Relaxed structures: NiPt

The crystal structure of NiPt was changed from P2 to CuPt type, P4/mmm or CsCl type. The composition was held, and the atoms and the lattice relaxed within each structure's symmetry.

NiPt (P2), spin-polarized, relaxed in PBE (VASP):
{"group": "P2", "cell": {"a": 4.581, "b": 5.375, "c": 4.63, "beta": 108.82}, "sites": [["Ni", "1a", 0, 0.9984, 0], ["Ni", "1c", 0.5, 0.7508, 0], ["Ni", "1d", 0.5, 0.5048, 0.5], ["Ni", "1d", 0.5, 0.9943, 0.5], ["Pt", "1a", 0, 0.5104, 0], ["Pt", "1b", 0, 0.2483, 0.5], ["Pt", "1b", 0, 0.7569, 0.5], ["Pt", "1c", 0.5, 0.2361, 0]]}
